Relaxed structures: Ga2AlAs3

A uniaxial stress strained Ga2AlAs3 along [100]. Positive strain is tensile. Indices refer to the conventional cell of the ordered crystal (Cmc21). On the hexagonal axes of the simpler crystal in which Al and Ga aren't told apart, [100] is of the type <11-20>. The atoms and the rest of the lattice relaxed, so that the only stress is the imposed one.

Ga2AlAs3 (Cmc21), relaxed in HSE06 (VASP):
{"group": "Cmc2_1", "cell": {"a": 4.005, "b": 20.782, "c": 6.587}, "sites": [["Al", "4a", 0, 0.4444, 0.9991], ["As", "4a", 0, 0.1109, 0.3743], ["As", "4a", 0, 0.2223, 0.8745], ["As", "4a", 0, 0.4445, 0.3731], ["Ga", "4a", 0, 0.1112, 0.9999], ["Ga", "4a", 0, 0.2222, 0.5]]}

Ga2AlAs3 (Cmc21), relaxed in PBEsol (GPAW):
{"group": "Cmc2_1", "cell": {"a": 4.016, "b": 20.814, "c": 6.603}, "sites": [["Al", "4a", 0, 0.0556, 0.0009], ["As", "4a", 0, 0.0555, 0.6273], ["As", "4a", 0, 0.2777, 0.1255], ["As", "4a", 0, 0.3893, 0.6257], ["Ga", "4a", 0, 0.2779, 0.4998], ["Ga", "4a", 0, 0.3889, 0.9999]]}

Ga2AlAs3 (Cmc21), -0.5% uniaxial strain along [100], relaxed in HSE06 (VASP):
{"group": "Cmc2_1", "cell": {"a": 3.985, "b": 20.818, "c": 6.592}, "sites": [["Al", "4a", 0, 0.4444, 0.9993], ["As", "4a", 0, 0.1112, 0.3741], ["As", "4a", 0, 0.222, 0.8743], ["As", "4a", 0, 0.4447, 0.373], ["Ga", "4a", 0, 0.1111, 0.0001], ["Ga", "4a", 0, 0.2222, 0.5002]]}

Ga2AlAs3 (Cmc21), -0.5% uniaxial strain along [100], relaxed in PBEsol (GPAW):
{"group": "Cmc2_1", "cell": {"a": 3.996, "b": 20.848, "c": 6.608}, "sites": [["Al", "4a", 0, 0.4444, 0.9993], ["As", "4a", 0, 0.111, 0.3741], ["As", "4a", 0, 0.222, 0.8743], ["As", "4a", 0, 0.4448, 0.3726], ["Ga", "4a", 0, 0.1111, 0.0002], ["Ga", "4a", 0, 0.2222, 0.5003]]}

Ga2AlAs3 (Cmc21), -0.5% uniaxial strain along [100], relaxed in r2SCAN (VASP):
{"group": "Cmc2_1", "cell": {"a": 3.982, "b": 20.782, "c": 6.593}, "sites": [["Al", "4a", 0, 0.4443, 0.9992], ["As", "4a", 0, 0.1113, 0.3738], ["As", "4a", 0, 0.222, 0.8742], ["As", "4a", 0, 0.4447, 0.3727], ["Ga", "4a", 0, 0.1112, 0.0004], ["Ga", "4a", 0, 0.2223, 0.5006]]}

Ga2AlAs3 (Cmc21), -1% uniaxial strain along [100], relaxed in HSE06 (VASP):
{"group": "Cmc2_1", "cell": {"a": 3.965, "b": 20.849, "c": 6.596}, "sites": [["Al", "4a", 0, 0.4443, 0.9995], ["As", "4a", 0, 0.1115, 0.3739], ["As", "4a", 0, 0.2218, 0.8741], ["As", "4a", 0, 0.445, 0.3729], ["Ga", "4a", 0, 0.1111, 0.0002], ["Ga", "4a", 0, 0.2223, 0.5003]]}

Ga2AlAs3 (Cmc21), -1% uniaxial strain along [100], relaxed in PBEsol (GPAW):
{"group": "Cmc2_1", "cell": {"a": 3.976, "b": 20.883, "c": 6.613}, "sites": [["Al", "4a", 0, 0.0557, 0.0005], ["As", "4a", 0, 0.0549, 0.6275], ["As", "4a", 0, 0.2783, 0.1259], ["As", "4a", 0, 0.3886, 0.6261], ["Ga", "4a", 0, 0.2778, 0.4995], ["Ga", "4a", 0, 0.389, 0.9996]]}

Ga2AlAs3 (Cmc21), -1% uniaxial strain along [100], relaxed in r2SCAN (VASP):
{"group": "Cmc2_1", "cell": {"a": 3.962, "b": 20.813, "c": 6.597}, "sites": [["Al", "4a", 0, 0.4442, 0.9994], ["As", "4a", 0, 0.1116, 0.3736], ["As", "4a", 0, 0.2218, 0.874], ["As", "4a", 0, 0.4449, 0.3726], ["Ga", "4a", 0, 0.1112, 0.0005], ["Ga", "4a", 0, 0.2223, 0.5007]]}

Ga2AlAs3 (Cmc21), -1.5% uniaxial strain along [100], relaxed in HSE06 (VASP):
{"group": "Cmc2_1", "cell": {"a": 3.945, "b": 20.881, "c": 6.601}, "sites": [["Al", "4a", 0, 0.0557, 0.0003], ["As", "4a", 0, 0.0547, 0.6273], ["As", "4a", 0, 0.2785, 0.1261], ["As", "4a", 0, 0.3882, 0.6263], ["Ga", "4a", 0, 0.2777, 0.4995], ["Ga", "4a", 0, 0.3889, 0.9996]]}

Ga2AlAs3 (Cmc21), -1.5% uniaxial strain along [100], relaxed in PBEsol (GPAW):
{"group": "Cmc2_1", "cell": {"a": 3.956, "b": 20.917, "c": 6.618}, "sites": [["Al", "4a", 0, 0.4443, 0.9997], ["As", "4a", 0, 0.1117, 0.3737], ["As", "4a", 0, 0.2215, 0.8739], ["As", "4a", 0, 0.4453, 0.3723], ["Ga", "4a", 0, 0.111, 0.0006], ["Ga", "4a", 0, 0.2223, 0.5006]]}

Ga2AlAs3 (Cmc21), -1.5% uniaxial strain along [100], relaxed in r2SCAN (VASP):
{"group": "Cmc2_1", "cell": {"a": 3.942, "b": 20.846, "c": 6.601}, "sites": [["Al", "4a", 0, 0.4442, 0.9997], ["As", "4a", 0, 0.1118, 0.3734], ["As", "4a", 0, 0.2215, 0.8738], ["As", "4a", 0, 0.4452, 0.3725], ["Ga", "4a", 0, 0.1112, 0.0007], ["Ga", "4a", 0, 0.2224, 0.5008]]}

Ga2AlAs3 (Cmc21), -1.5% uniaxial strain along [100], other dimensions held, relaxed in HSE06 (VASP):
{"group": "Cmc2_1", "cell": {"a": 3.945, "b": 20.787, "c": 6.587}, "sites": [["Al", "4a", 0, 0.0557, 0.0003], ["As", "4a", 0, 0.0549, 0.6273], ["As", "4a", 0, 0.2783, 0.1261], ["As", "4a", 0, 0.3884, 0.6264], ["Ga", "4a", 0, 0.2777, 0.4995], ["Ga", "4a", 0, 0.3889, 0.9996]]}

Ga2AlAs3 (Cmc21), -1.5% uniaxial strain along [100], other dimensions held, relaxed in PBEsol (GPAW):
{"group": "Cmc2_1", "cell": {"a": 3.956, "b": 20.814, "c": 6.603}, "sites": [["Al", "4a", 0, 0.4443, 0.9997], ["As", "4a", 0, 0.1114, 0.3737], ["As", "4a", 0, 0.2216, 0.8739], ["As", "4a", 0, 0.4452, 0.3722], ["Ga", "4a", 0, 0.111, 0.0006], ["Ga", "4a", 0, 0.2223, 0.5007]]}

Ga2AlAs3 (Cmc21), -1.5% uniaxial strain along [100], other dimensions held, relaxed in r2SCAN (VASP):
{"group": "Cmc2_1", "cell": {"a": 3.942, "b": 20.75, "c": 6.589}, "sites": [["Al", "4a", 0, 0.4442, 0.9997], ["As", "4a", 0, 0.1117, 0.3733], ["As", "4a", 0, 0.2217, 0.8738], ["As", "4a", 0, 0.445, 0.3724], ["Ga", "4a", 0, 0.1112, 0.0007], ["Ga", "4a", 0, 0.2224, 0.5009]]}
